Ba4CuNiF12 (C2/m)

Ba4CuNiF12 was built from Ba2CuF6 (Cmce) by replacing 50% of the Cu by Cr in an ordered pattern, then replacing Cr by Ni.

r2SCAN: meta-GGA DFT (VASP), gave the structure
HSE06: hybrid DFT (VASP), at the r2SCAN geometry
SevenNet-l3i5: machine-learned potential, relaxed for itself

Computing times, on virtual CPUs of a shared Intel Xeon server
Method | k-points | One run
r2SCAN (VASP) | 6×6×5 | not given
HSE06 (VASP) | 2×2×2 | not given
SevenNet-l3i5 | n/a | under 1 s on 1 CPU
PBEsol+DMFT (w2dynamics) | 6×6×6 | 16 min on 16 CPUs
One run is the wall time to compute the 18-atom cell from scratch, at fixed geometry with those k-points, plus any analysis of its bands, orbitals and charges, which differs between methods. DMFT's k-points and times are for primitive cells, which can have fewer atoms, and one run covers its bands and all the iterations of its loop.

The spins were started parallel, and another order may lie lower.

The crystal is monoclinic (C2/m). Its primitive cell in POSCAR format:
Ba4CuNiF12
1.0
8.0341 -2.8819 0
8.0341 2.8819 0
0 -0.0001 5.7633
F Ni Cu Ba
12 1 1 4
Direct
0.1205 0.1205 0
0.8795 0.8795 0
0.3821 0.3821 0.5
0.6179 0.6179 0.5
0.0014 0.4986 0.2517
0.9986 0.5014 0.7483
0.4986 0.0014 0.7483
0.5014 0.9986 0.2517
0.7157 0.2843 0.2021
0.2843 0.7157 0.7979
0.7983 0.2017 0.7157
0.2017 0.7983 0.2843
0 0 0
0.5 0.5 0.5
0.3498 0.3498 0
0.6502 0.6502 0
0.1492 0.1492 0.5
0.8508 0.8508 0.5

Cu has 6 F at 1.90 to 2.12 Å; Ni has 6 F at 1.94 to 2.01 Å.

At 0 K, SevenNet-l3i5 finds it unstable against strain.

Property | r2SCAN | HSE06 | SevenNet-l3i5
Band gap (eV) | 0.00 | 3.82 | n/a
Formation energy (eV/atom) | −3.480 | n/a | n/a
Spin moment per atom (μB) | 0.10 | 0.17 | n/a
Volume per atom (Å³) | 14.83 | n/a | 15.74

It has no band gap in r2SCAN. Dynamical mean-field theory (PBEsol+DMFT in w2dynamics; U = 9.4 eV and J = 0.98 eV on Cu d; U = 8.9 eV and J = 0.93 eV on Ni d; a static U of 12 eV on F p) describes the paramagnet at 600 K. Such results depend on U and J, and a gap is typically 0.6 eV off. The paramagnet is an insulator, whose states are 81% Ni and Cu d just below the gap and 93% just above. It has a gap of about 6.3 eV and unscreened d moments of up to 1.9 μB.